Relaxed structures: Sc2Si2O7

In Sc2Si2O7, one Sc atom in 6 was replaced by Ti or Hf. All runs used one cell of 33 atoms, in which the atoms and the lattice relaxed.

Ti substituting for Sc in Sc2Si2O7 (C2/m), 1 in 6, spin-polarized, relaxed in PBEsol (VASP):
{"group": "C2", "cell": {"a": 12.491, "b": 8.481, "c": 7.115, "beta": 92.78}, "sites": [["O", "2b", 0, 0.8324, 0.5], ["O", "4c", 0.0059, 0.4932, 0.7801], ["O", "4c", 0.0087, 0.1755, 0.7708], ["O", "4c", 0.0578, 0.8333, 0.1609], ["O", "4c", 0.107, 0.3373, 0.5055], ["O", "4c", 0.1523, 0.6754, 0.8983], ["O", "4c", 0.1594, 0.9935, 0.895], ["O", "4c", 0.1705, 0.322, 0.1712], ["O", "4c", 0.1746, 0.993, 0.4363], ["O", "4c", 0.1753, 0.6745, 0.4392], ["O", "4c", 0.2253, 0.3336, 0.8285], ["Sc", "2a", 0, 0.0234, 0], ["Sc", "4c", 0.1658, 0.5248, 0.6684], ["Sc", "4c", 0.166, 0.1435, 0.6651], ["Si", "4c", 0.0614, 0.334, 0.2848], ["Si", "4c", 0.1064, 0.8329, 0.3791], ["Si", "4c", 0.2251, 0.8324, 0.9542], ["Ti", "2a", 0, 0.6463, 0]]}

Hf substituting for Sc in Sc2Si2O7 (C2/m), 1 in 6, spin-polarized, relaxed in PBEsol (VASP):
{"group": "C2", "cell": {"a": 12.555, "b": 8.522, "c": 7.179, "beta": 92.82}, "sites": [["Hf", "2a", 0, 0.6459, 0], ["O", "2b", 0, 0.8318, 0.5], ["O", "4c", 0.0054, 0.4912, 0.7798], ["O", "4c", 0.0085, 0.1763, 0.771], ["O", "4c", 0.0586, 0.8303, 0.1651], ["O", "4c", 0.1062, 0.3376, 0.5049], ["O", "4c", 0.1546, 0.6757, 0.8984], ["O", "4c", 0.1579, 0.9914, 0.8945], ["O", "4c", 0.1698, 0.3258, 0.1726], ["O", "4c", 0.174, 0.9928, 0.4375], ["O", "4c", 0.1759, 0.6758, 0.4388], ["O", "4c", 0.2257, 0.3342, 0.8323], ["Sc", "2a", 0, 0.0262, 0], ["Sc", "4c", 0.1659, 0.1455, 0.6672], ["Sc", "4c", 0.1697, 0.5222, 0.6649], ["Si", "4c", 0.0616, 0.3319, 0.2872], ["Si", "4c", 0.107, 0.8333, 0.3829], ["Si", "4c", 0.2266, 0.8342, 0.9522]]}
